Relaxed structures: Lu2SiO5

In Lu2SiO5, one Si atom in 4 was replaced by Li, Ni or Cu. All runs used one cell of 32 atoms, in which the atoms and the lattice relaxed.

Li substituting for Si in Lu2SiO5 (P21/c), 1 in 4, spin-polarized, relaxed in HSE06:
32
Lattice="1.5657 0.0378 -6.4308 -0.0379 -6.7528 0.0338 -9.0634 -0.053 -0.0821" pbc="T T T"
O -3.993 -5.34 -6.44
Si -4.876 -4.006 -6.428
O 0.479 -2.399 -6.387
Lu -4.352 -0.946 -6.153
O 0.393 -5.943 -6.01
O -1.322 -3.79 -5.262
O -4.604 -3.023 -5.166
Lu -7.62 -0.852 -4.986
Lu 0.889 -4.186 -4.771
O -2.272 -6.342 -4.533
O -5.56 -0.525 -4.377
O -7.242 -2.62 -3.733
O -7.374 -5.875 -3.495
Lu -2.379 -4.264 -3.411
O -2.832 -1.951 -3.343
Si -1.936 -0.617 -3.341
O -4.557 -4.435 -3.164
Lu -5.117 -2.289 -3.083
O -0.336 -0.982 -3.124
Li -5.502 -5.982 -3.021
O -0.256 -4.264 -2.782
O -2.166 -6.307 -2.061
Lu -8.389 -2.626 -1.824
O -4.859 -0.512 -1.657
Lu 0.001 -5.982 -1.438
O -2.963 -3.85 -1.305
O -6.208 -2.959 -1.223
O -7.938 -0.864 -0.565
Lu -3.318 -5.884 -0.221
O -8.052 -4.382 -0.189
Si -2.686 -2.805 -0.105
O -3.618 -1.485 -0.066

Li substituting for Si in Lu2SiO5 (P21/c), 1 in 4, spin-polarized, relaxed in PBEsol:
32
Lattice="1.5733 0.0277 -6.3405 -0.0036 -6.7298 0.0312 -9.0128 -0.007 -0.0577" pbc="T T T"
Si -4.817 -3.985 -6.312
O 0.546 -2.383 -6.309
Lu -4.268 -0.871 -6.052
O 0.44 -5.934 -5.938
O -1.268 -3.812 -5.183
O -4.484 -3.025 -5.032
Lu -7.535 -0.773 -4.857
Lu 0.916 -4.207 -4.638
O -2.307 -6.362 -4.536
O -5.456 -0.523 -4.29
O -7.166 -2.564 -3.637
O -7.391 -5.814 -3.368
Lu -2.421 -4.271 -3.402
O -2.801 -1.982 -3.274
Si -1.92 -0.636 -3.326
O -4.553 -4.359 -3.166
O -0.313 -0.996 -3.12
Lu -5.054 -2.255 -2.972
Li -5.526 -5.887 -2.921
O -0.295 -4.182 -2.719
O -2.093 -6.262 -2.073
Lu -8.338 -2.543 -1.748
O -4.747 -0.491 -1.603
Lu 0.074 -5.941 -1.481
O -2.932 -3.853 -1.306
O -6.156 -2.863 -1.144
O -7.862 -0.778 -0.522
Lu -3.246 -5.858 -0.262
O -8.003 -4.324 -0.155
Si -2.618 -2.809 -0.11
O -5.501 -5.348 -0.049
O -3.567 -1.483 -0.032

Li substituting for Si in Lu2SiO5 (P21/c), 1 in 4, spin-polarized, relaxed in r2SCAN:
32
Lattice="1.5717 0.0395 -6.3816 -0.0145 -6.7415 0.0411 -9.0271 -0.0216 -0.064" pbc="T T T"
Si -4.83 -3.969 -6.354
O 0.519 -2.386 -6.357
Lu -4.29 -0.891 -6.078
O 0.422 -5.936 -5.964
O -1.284 -3.792 -5.221
O -4.537 -2.997 -5.087
Lu -7.569 -0.798 -4.911
Lu 0.914 -4.191 -4.703
O -2.295 -6.357 -4.531
O -5.502 -0.497 -4.31
O -7.185 -2.58 -3.68
O -7.369 -5.824 -3.411
Lu -2.395 -4.266 -3.41
O -2.805 -1.963 -3.302
Si -1.922 -0.624 -3.339
O -4.55 -4.404 -3.116
O -0.318 -0.984 -3.143
Lu -5.069 -2.264 -3.011
Li -5.523 -5.93 -2.907
O -0.273 -4.221 -2.748
O -2.113 -6.289 -2.063
Lu -8.349 -2.572 -1.779
O -4.795 -0.495 -1.617
Lu 0.051 -5.957 -1.449
O -2.941 -3.853 -1.307
O -6.171 -2.906 -1.18
O -7.881 -0.809 -0.537
Lu -3.276 -5.874 -0.245
O -8.011 -4.343 -0.157
Si -2.645 -2.81 -0.111
O -3.582 -1.492 -0.05
O -5.517 -5.341 -0.014

Li substituting for Si in Lu2SiO5 (P21/c), 1 in 4, spin-polarized, relaxed in r2SCAN+rVV10:
32
Lattice="1.5748 0.0405 -6.352 -0.0096 -6.7285 0.0433 -8.9853 -0.015 -0.0491" pbc="T T T"
Si -4.793 -3.952 -6.307
O 0.537 -2.378 -6.338
Lu -4.245 -0.877 -6.018
O 0.433 -5.926 -5.936
O -1.265 -3.789 -5.204
O -4.485 -2.992 -5.037
Lu -7.524 -0.786 -4.871
Lu 0.926 -4.184 -4.677
O -2.304 -6.354 -4.522
O -5.463 -0.484 -4.26
O -7.138 -2.569 -3.649
O -7.332 -5.801 -3.364
Lu -2.393 -4.262 -3.41
O -2.78 -1.967 -3.28
Si -1.908 -0.625 -3.332
O -4.539 -4.406 -3.075
O -0.303 -0.978 -3.148
Lu -5.034 -2.26 -2.972
Li -5.509 -5.92 -2.836
O -0.276 -4.203 -2.736
O -2.09 -6.272 -2.061
Lu -8.31 -2.553 -1.753
O -4.755 -0.495 -1.593
Lu 0.067 -5.939 -1.448
O -2.935 -3.843 -1.313
O -6.139 -2.886 -1.154
O -7.836 -0.793 -0.515
Lu -3.255 -5.856 -0.252
O -7.976 -4.325 -0.134
Si -2.627 -2.804 -0.118
O -5.488 -5.327 -0.015
O -3.56 -1.485 -0.043

Ni substituting for Si in Lu2SiO5 (P21/c), 1 in 4, spin-polarized, relaxed in HSE06:
32
Lattice="1.3789 -0.0207 -6.4813 -0.002 -6.6802 -0.0221 -9.1074 -0.004 -0.3616" pbc="T T T"
Lu -1.86 -5.746 -6.586
O -2.273 -1.386 -6.571
Si -1.341 -2.702 -6.522
O 0.275 -2.359 -6.349
O 0.27 -5.876 -6.057
O -4.768 -2.985 -5.617
Lu -7.779 -0.795 -5.33
O -1.524 -3.748 -5.249
Lu 0.708 -4.134 -4.778
O -5.589 -0.581 -4.834
O -2.31 -6.241 -4.489
O -7.369 -2.544 -4.068
O -7.376 -5.711 -3.925
Ni -5.623 -6.025 -3.596
Lu -5.207 -2.417 -3.532
O -2.932 -1.988 -3.378
O -4.712 -4.591 -3.346
Lu -2.486 -4.259 -3.318
Si -2.05 -0.642 -3.284
O -0.425 -0.967 -3.093
O -0.374 -4.173 -2.779
O -5.203 -0.507 -2.356
Lu -8.453 -2.559 -2.12
O -2.233 -6.288 -2.019
O -6.215 -2.929 -1.599
Lu -0.021 -5.905 -1.505
O -2.95 -3.757 -1.229
O -8.011 -0.808 -0.86
O -8.031 -4.316 -0.547
O -5.52 -5.353 -0.273
Si -6.413 -4.007 -0.347
Lu -5.893 -0.984 -0.284

Ni substituting for Si in Lu2SiO5 (P21/c), 1 in 4, spin-polarized, relaxed in PBEsol:
32
Lattice="1.3525 -0.0234 -6.4181 -0.0014 -6.6627 -0.0246 -9.0371 -0.0033 -0.3802" pbc="T T T"
Lu -1.864 -5.729 -6.544
Si -1.343 -2.69 -6.482
O -2.268 -1.361 -6.514
O 0.285 -2.357 -6.331
O 0.25 -5.871 -6.007
O -4.695 -2.981 -5.552
Lu -7.735 -0.794 -5.291
O -1.51 -3.746 -5.204
O -5.579 -0.597 -4.807
Lu 0.699 -4.129 -4.747
O -2.342 -6.217 -4.474
O -7.317 -2.552 -4.055
O -7.364 -5.699 -3.885
Ni -5.594 -6.002 -3.556
Lu -5.172 -2.392 -3.501
O -2.914 -2.01 -3.366
O -4.701 -4.553 -3.287
Lu -2.486 -4.26 -3.308
Si -2.044 -0.649 -3.276
O -0.406 -0.965 -3.101
O -0.39 -4.155 -2.755
O -5.1 -0.513 -2.319
Lu -8.396 -2.553 -2.114
O -2.208 -6.27 -2.007
O -6.181 -2.908 -1.599
Lu -0.014 -5.892 -1.512
O -2.968 -3.752 -1.245
O -7.941 -0.796 -0.884
O -7.991 -4.301 -0.535
O -5.477 -5.36 -0.28
Si -6.36 -4.002 -0.345
Lu -5.848 -0.975 -0.286

Ni substituting for Si in Lu2SiO5 (P21/c), 1 in 4, spin-polarized, relaxed in r2SCAN:
32
Lattice="1.3741 -0.023 -6.4348 -0.0002 -6.6794 -0.0239 -9.0636 -0.0017 -0.3563" pbc="T T T"
Lu -1.852 -5.748 -6.568
Si -1.327 -2.702 -6.498
O -2.252 -1.381 -6.528
O 0.293 -2.362 -6.347
O 0.268 -5.883 -6.02
O -4.705 -2.992 -5.545
Lu -7.75 -0.795 -5.28
O -1.499 -3.747 -5.223
Lu 0.718 -4.14 -4.754
O -5.576 -0.587 -4.792
O -2.33 -6.239 -4.485
O -7.327 -2.553 -4.038
O -7.373 -5.713 -3.852
Ni -5.601 -6.022 -3.538
Lu -5.176 -2.405 -3.481
O -2.914 -1.996 -3.371
O -4.699 -4.575 -3.293
Lu -2.483 -4.261 -3.322
Si -2.04 -0.644 -3.287
O -0.411 -0.968 -3.116
O -0.385 -4.163 -2.759
O -5.13 -0.509 -2.297
Lu -8.42 -2.555 -2.093
O -2.208 -6.292 -2.019
O -6.193 -2.925 -1.572
Lu -0.004 -5.904 -1.515
O -2.961 -3.755 -1.246
O -7.961 -0.798 -0.859
O -8.003 -4.311 -0.505
O -5.496 -5.358 -0.262
Si -6.379 -4.006 -0.32
Lu -5.86 -0.978 -0.254

Ni substituting for Si in Lu2SiO5 (P21/c), 1 in 4, spin-polarized, relaxed in r2SCAN+rVV10:
32
Lattice="1.4321 -0.0223 -6.3803 0.0068 -6.682 -0.0215 -9.0177 0.0077 -0.2621" pbc="T T T"
O -4.048 -5.368 -6.556
Si -4.916 -4.014 -6.576
O -2.157 -1.39 -6.463
Lu -4.387 -0.987 -6.479
O 0.376 -2.369 -6.324
O 0.324 -5.893 -5.979
O -4.591 -2.996 -5.357
O -1.421 -3.762 -5.209
Lu -7.674 -0.793 -5.141
Lu 0.775 -4.152 -4.716
O -5.516 -0.588 -4.619
O -2.312 -6.252 -4.496
O -7.243 -2.552 -3.904
O -7.32 -5.717 -3.685
Ni -5.554 -6.026 -3.364
Lu -2.452 -4.264 -3.35
Lu -5.107 -2.392 -3.306
O -2.859 -1.994 -3.347
Si -1.993 -0.641 -3.297
O -4.665 -4.573 -3.167
O -0.366 -0.964 -3.132
O -0.369 -4.152 -2.744
O -5.005 -0.477 -2.134
O -2.149 -6.285 -2.037
Lu -8.37 -2.536 -1.979
Lu 0.034 -5.894 -1.515
O -6.156 -2.897 -1.432
O -2.95 -3.751 -1.279
O -7.9 -0.778 -0.755
O -7.97 -4.291 -0.379
Lu -3.216 -5.733 -0.194
Si -2.673 -2.688 -0.091

Cu substituting for Si in Lu2SiO5 (P21/c), 1 in 4, spin-polarized, relaxed in HSE06:
32
Lattice="1.4059 -0.0029 -6.5296 -0.0363 -6.6577 -0.0112 -9.1519 -0.0498 -0.3355" pbc="T T T"
Lu -1.859 -5.72 -6.603
Si -1.337 -2.679 -6.552
O -2.272 -1.363 -6.616
O 0.275 -2.345 -6.344
O 0.288 -5.838 -6.091
O -4.803 -2.984 -5.662
Lu -7.773 -0.84 -5.369
O -1.544 -3.722 -5.276
O -5.602 -0.569 -4.893
Lu 0.676 -4.112 -4.796
O -2.266 -6.215 -4.493
O -7.393 -2.588 -4.084
O -7.538 -5.798 -3.829
Lu -5.237 -2.412 -3.569
Cu -5.718 -5.955 -3.53
O -4.678 -4.564 -3.426
O -2.982 -1.954 -3.392
Lu -2.491 -4.233 -3.323
Si -2.049 -0.639 -3.285
O -0.447 -1.009 -3.055
O -0.378 -4.153 -2.798
O -5.389 -0.556 -2.322
Lu -8.461 -2.603 -2.122
O -2.287 -6.257 -2.016
O -6.23 -2.976 -1.609
Lu -0.038 -5.896 -1.514
O -2.955 -3.746 -1.219
O -8.061 -0.872 -0.838
O -8.059 -4.361 -0.553
O -5.529 -5.363 -0.262
Si -6.446 -4.033 -0.345
Lu -5.934 -1.012 -0.233

Cu substituting for Si in Lu2SiO5 (P21/c), 1 in 4, spin-polarized, relaxed in PBEsol:
32
Lattice="1.3776 -0.005 -6.4539 -0.0364 -6.6475 -0.0133 -9.0749 -0.0503 -0.3548" pbc="T T T"
Lu -1.862 -5.708 -6.552
Si -1.331 -2.669 -6.506
O -2.258 -1.34 -6.545
O 0.297 -2.348 -6.34
O 0.263 -5.842 -6.028
O -4.716 -2.986 -5.583
Lu -7.728 -0.836 -5.307
O -1.514 -3.718 -5.221
O -5.583 -0.591 -4.853
Lu 0.682 -4.119 -4.752
O -2.3 -6.191 -4.473
O -7.339 -2.595 -4.058
O -7.526 -5.786 -3.782
Cu -5.69 -5.936 -3.489
Lu -5.204 -2.386 -3.522
O -4.658 -4.526 -3.403
O -2.962 -1.974 -3.375
Lu -2.488 -4.231 -3.313
Si -2.04 -0.644 -3.277
O -0.423 -1.005 -3.069
O -0.399 -4.132 -2.758
O -5.307 -0.579 -2.276
Lu -8.412 -2.598 -2.097
O -2.259 -6.244 -2.003
O -6.203 -2.978 -1.607
Lu -0.03 -5.888 -1.521
O -2.982 -3.746 -1.239
O -7.984 -0.859 -0.856
O -8.023 -4.353 -0.512
O -5.486 -5.383 -0.263
Si -6.394 -4.04 -0.333
Lu -5.881 -1.014 -0.238

Cu substituting for Si in Lu2SiO5 (P21/c), 1 in 4, spin-polarized, relaxed in r2SCAN:
32
Lattice="1.3988 -0.0052 -6.4696 -0.0333 -6.6639 -0.0127 -9.0986 -0.046 -0.3308" pbc="T T T"
Lu -4.492 -1.015 -6.673
Lu -1.85 -5.727 -6.576
O -2.242 -1.36 -6.56
Si -1.316 -2.681 -6.524
O 0.304 -2.354 -6.357
O 0.28 -5.855 -6.04
O -4.727 -2.993 -5.573
Lu -7.739 -0.834 -5.296
O -1.504 -3.72 -5.243
Lu 0.702 -4.126 -4.765
O -5.577 -0.578 -4.83
O -2.291 -6.213 -4.484
O -7.346 -2.593 -4.042
O -7.517 -5.793 -3.758
Cu -5.691 -5.96 -3.468
Lu -5.204 -2.401 -3.5
O -4.659 -4.553 -3.389
O -2.956 -1.963 -3.381
Lu -2.483 -4.234 -3.328
Si -2.037 -0.639 -3.288
O -0.426 -1.004 -3.086
O -0.39 -4.145 -2.765
O -5.315 -0.573 -2.255
Lu -8.434 -2.597 -2.078
O -2.256 -6.269 -2.015
O -6.216 -2.989 -1.579
Lu -0.022 -5.9 -1.519
O -2.974 -3.748 -1.242
O -8.002 -0.857 -0.831
O -8.033 -4.358 -0.481
Si -6.411 -4.04 -0.308
O -5.504 -5.375 -0.247

Cu substituting for Si in Lu2SiO5 (P21/c), 1 in 4, spin-polarized, relaxed in r2SCAN+rVV10:
32
Lattice="1.4225 -0.0053 -6.4253 -0.0293 -6.6607 -0.0118 -9.055 -0.0409 -0.286" pbc="T T T"
Lu -4.435 -1.01 -6.553
Si -1.271 -2.681 -6.502
O -2.188 -1.358 -6.512
O 0.349 -2.356 -6.348
O 0.301 -5.859 -6.002
O -4.653 -2.991 -5.461
O -1.455 -3.722 -5.226
Lu -7.692 -0.832 -5.207
Lu 0.737 -4.13 -4.739
O -5.538 -0.574 -4.73
O -2.287 -6.212 -4.484
O -7.287 -2.591 -3.967
O -7.47 -5.786 -3.666
Cu -5.654 -5.959 -3.37
Lu -5.16 -2.393 -3.399
O -2.918 -1.966 -3.369
O -4.634 -4.551 -3.311
Lu -2.461 -4.234 -3.342
Si -2.009 -0.638 -3.293
O -0.396 -0.997 -3.104
O -0.381 -4.138 -2.75
O -5.229 -0.565 -2.162
O -2.22 -6.266 -2.02
Lu -8.397 -2.586 -2.013
Lu -0.005 -5.892 -1.513
O -6.192 -2.977 -1.506
O -2.974 -3.743 -1.264
O -7.953 -0.843 -0.778
O -8.007 -4.344 -0.401
O -5.487 -5.369 -0.199
Si -6.384 -4.03 -0.238
Lu -3.239 -5.719 -0.141
